Relaxed structures: Cu3Al

In Cu3Al, one Al atom in 8 was replaced by Ge, Cd or Pb. All runs used one cell of 32 atoms, in which the atoms and the lattice relaxed.

Cu3Al (Pm-3n), relaxed in r2SCAN (VASP):
{"group": "Pm-3n", "cell": {"a": 4.61}, "sites": [["Al", "2a", 0, 0, 0], ["Cu", "6d", 0, 0.25, 0.5]]}

Ge substituting for Al in Cu3Al (Pm-3n), 1 in 8, relaxed in r2SCAN (VASP):
{"group": "Im-3", "cell": {"a": 9.225}, "sites": [["Al", "6b", 0, 0, 0.5], ["Al", "8c", 0.25, 0.25, 0.25], ["Cu", "24g", 0, 0.125, 0.2517], ["Cu", "24g", 0, 0.3749, 0.2497], ["Ge", "2a", 0, 0, 0]]}

Ge substituting for Al in Cu3Al (Pm-3n), 1 in 8, relaxed in PBEsol (VASP):
{"group": "Im-3", "cell": {"a": 9.206}, "sites": [["Al", "6b", 0, 0, 0.5], ["Al", "8c", 0.25, 0.25, 0.25], ["Cu", "24g", 0, 0.125, 0.2516], ["Cu", "24g", 0, 0.3749, 0.2495], ["Ge", "2a", 0, 0, 0]]}

Cd substituting for Al in Cu3Al (Pm-3n), 1 in 8, relaxed in r2SCAN (VASP):
{"group": "Im-3", "cell": {"a": 9.28}, "sites": [["Al", "6b", 0, 0, 0.5], ["Al", "8c", 0.25, 0.25, 0.25], ["Cd", "2a", 0, 0, 0], ["Cu", "24g", 0, 0.1262, 0.2629], ["Cu", "24g", 0, 0.3748, 0.2465]]}

Cd substituting for Al in Cu3Al (Pm-3n), 1 in 8, relaxed in PBEsol (VASP):
{"group": "Im-3", "cell": {"a": 9.258}, "sites": [["Al", "6b", 0, 0, 0.5], ["Al", "8c", 0.25, 0.25, 0.25], ["Cd", "2a", 0, 0, 0], ["Cu", "24g", 0, 0.1261, 0.2621], ["Cu", "24g", 0, 0.3749, 0.2467]]}

Pb substituting for Al in Cu3Al (Pm-3n), 1 in 8, relaxed in r2SCAN (VASP):
{"group": "Im-3", "cell": {"a": 9.316}, "sites": [["Al", "6b", 0, 0, 0.5], ["Al", "8c", 0.25, 0.25, 0.25], ["Cu", "24g", 0, 0.1269, 0.2681], ["Cu", "24g", 0, 0.3748, 0.2459], ["Pb", "2a", 0, 0, 0]]}

Pb substituting for Al in Cu3Al (Pm-3n), 1 in 8, relaxed in PBEsol (VASP):
{"group": "Im-3", "cell": {"a": 9.294}, "sites": [["Al", "6b", 0, 0, 0.5], ["Al", "8c", 0.25, 0.25, 0.25], ["Cu", "24g", 0, 0.1268, 0.2678], ["Cu", "24g", 0, 0.3747, 0.2458], ["Pb", "2a", 0, 0, 0]]}
